Relaxed structures: AgCl

A uniaxial stress strained AgCl along [110]. Positive strain is tensile. The atoms and the rest of the lattice relaxed, so that the only stress is the imposed one.

AgCl (F-43m), relaxed in PBE (VASP):
{"group": "F-43m", "cell": {"a": 6.052}, "sites": [["Ag", "4a", 0, 0, 0], ["Cl", "4d", 0.25, 0.25, 0.75]]}

AgCl (F-43m), relaxed in RPBE (GPAW):
{"group": "F-43m", "cell": {"a": 6.214}, "sites": [["Ag", "4a", 0, 0, 0], ["Cl", "4d", 0.25, 0.25, 0.75]]}

AgCl (F-43m), +1% uniaxial strain along [110], relaxed in PBE (VASP):
{"group": "Imm2", "cell": {"a": 4.284, "b": 4.322, "c": 5.991}, "sites": [["Ag", "2a", 0, 0, 0.0015], ["Cl", "2b", 0, 0.5, 0.2485]]}

AgCl (F-43m), +1% uniaxial strain along [110], relaxed in RPBE (GPAW):
{"group": "Imm2", "cell": {"a": 4.397, "b": 4.438, "c": 6.157}, "sites": [["Ag", "2a", 0, 0, 0.0014], ["Cl", "2b", 0, 0.5, 0.2486]]}

AgCl (F-43m), +2% uniaxial strain along [110], relaxed in PBE (VASP):
{"group": "Imm2", "cell": {"a": 4.289, "b": 4.365, "c": 5.929}, "sites": [["Ag", "2a", 0, 0, 0.0029], ["Cl", "2b", 0, 0.5, 0.2471]]}

AgCl (F-43m), +2% uniaxial strain along [110], relaxed in RPBE (GPAW):
{"group": "Imm2", "cell": {"a": 4.403, "b": 4.481, "c": 6.098}, "sites": [["Ag", "2a", 0, 0, 0.0027], ["Cl", "2b", 0, 0.5, 0.2473]]}

AgCl (F-43m), +3% uniaxial strain along [110], relaxed in PBE (VASP):
{"group": "Imm2", "cell": {"a": 4.298, "b": 4.408, "c": 5.86}, "sites": [["Ag", "2a", 0, 0, 0.0044], ["Cl", "2b", 0, 0.5, 0.2456]]}

AgCl (F-43m), +3% uniaxial strain along [110], relaxed in RPBE (GPAW):
{"group": "Imm2", "cell": {"a": 4.41, "b": 4.525, "c": 6.037}, "sites": [["Ag", "2a", 0, 0, 0.004], ["Cl", "2b", 0, 0.5, 0.246]]}

AgCl (F-43m), +3% uniaxial strain along [110], other dimensions held, relaxed in PBE (VASP):
{"group": "Imm2", "cell": {"a": 4.279, "b": 4.408, "c": 6.052}, "sites": [["Ag", "2a", 0, 0, 0.0045], ["Cl", "2b", 0, 0.5, 0.2455]]}

AgCl (F-43m), +3% uniaxial strain along [110], other dimensions held, relaxed in RPBE (GPAW):
{"group": "Imm2", "cell": {"a": 4.394, "b": 4.525, "c": 6.214}, "sites": [["Ag", "2a", 0, 0, 0.9958], ["Cl", "2b", 0, 0.5, 0.7542]]}
